Tetragonal Cs2RbTaOF5 from first principles

Cs2RbTaOF5 was derived from Cs2RbNbOF5 (I4mm) by replacing Nb by Ta.

How was it computed?
We optimised the atoms and lattice with plane-wave r2SCAN in VASP, keeping the symmetry. For comparison we relaxed it with the machine-learned potential PET-OMat-S.

Computing times, on virtual CPUs of a shared Intel Xeon server
Method | k-points | One run
r2SCAN (VASP) | 7×7×7 | not given
r2SCAN (GPAW) | 7×7×7 | 8.2 min on 8 CPUs
revTPSS (VASP) | 7×7×7 | not given
SCAN+rVV10 (VASP) | 7×7×7 | not given
PET-OMat-S | n/a | under 1 s on 1 CPU
One run is the wall time to compute the 10-atom cell from scratch, at fixed geometry with those k-points, plus any analysis of its bands, orbitals and charges, which differs between methods.

The density of states is a broadened average over interpolated bands, and can be 20% or more from the value at the Fermi level itself. A review of the runs doubts the band gap, density of states and formation energy from r2SCAN (VASP), revTPSS (VASP) and SCAN+rVV10 (VASP), as a missing or small moment may come from starting with too little spin, or none.

Where are the atoms?
Tetragonal, I4mm (No. 107), with a = 6.664 Å, c = 9.361 Å
O 2a (0, 0, 0.049)
F 2a (0, 0, 0.469), 8c (0.217, 0.217, 0.270)
Rb 2a (0, 0, 0.757)
Ta 2a (0, 0, 0.242)
Cs 4b (0, 1/2, 0.005)

What does the calculation predict?
Method | Formation energy (eV/atom) | Volume per atom (Å³) | Density of states at E_F (states/eV per atom)
r2SCAN | −3.013 | 20.78 | 0.55
PET-OMat-S | n/a | 21.96 | n/a

It has no band gap in r2SCAN, and the states at the Fermi level are mainly Ta d. The hybrid HSE06 in the program VASP has no result, as it failed a test of convergence.

What is known of its stability?
At 0 K, PET-OMat-S finds it unstable, with imaginary vibration at the zone centre (down to 88i cm⁻¹).